Tetragonal LaBiGa2O6 from first principles

This crystal was built from LaYAl2O6 (I-42m; itself made from LaAlO3 by substitution) by replacing Y by Bi, then replacing Al by Ga.

We optimised the atoms and lattice with plane-wave PBE in Quantum ESPRESSO, keeping the symmetry. We then ran the hybrid HSE06@PBE (GPAW) on the result. For comparison we relaxed it with the machine-learned potential SevenNet-l3i5.

Computing times, on virtual CPUs of a shared server
Method | k-points | One run
PBE (Quantum ESPRESSO) | 6×6×6 | 2 min on 6 CPUs
HSE06@PBE (GPAW) | 3×3×3 | not given
SevenNet-l3i5 | n/a | under 1 s on 1 CPU
One run is the wall time to compute the 10-atom cell from scratch, at fixed geometry with those k-points, plus any analysis of its bands, orbitals and charges, which differs between methods.

A machine-learned potential finds that this structure, once disturbed, distorts and gains at least 27 meV per atom. Spin-orbit coupling is left out of the properties listed below, though the crystal holds Bi.

The crystal is tetragonal, I-42m (No. 121), with a = 5.508 Å, c = 7.933 Å. Its sites are O 8i (0.309, 0.309, 0.246), 4c (0, 1/2, 0); Ga 4d (0, 1/2, 1/4); Bi 2b (0, 0, 1/2); La 2a (0, 0, 0). La has 8 O at 2.51 to 2.75 Å; Ga has 6 O at 1.98 to 2.00 Å; Bi has 8 O at 2.45 to 2.75 Å.

Method | Band gap (eV) | Formation energy (eV/atom) | Volume per atom (Å³)
PBE | 2.46 | −2.013 | 12.03
HSE06@PBE | 3.72 | n/a | n/a
SevenNet-l3i5 | n/a | −2.043 | 12.02

In PBE the gap is indirect; the valence edge is mainly O p; the conduction edge is mainly Bi p.

At 0 K, SevenNet-l3i5 finds it unstable, with imaginary vibration at the zone centre (down to 166i cm⁻¹).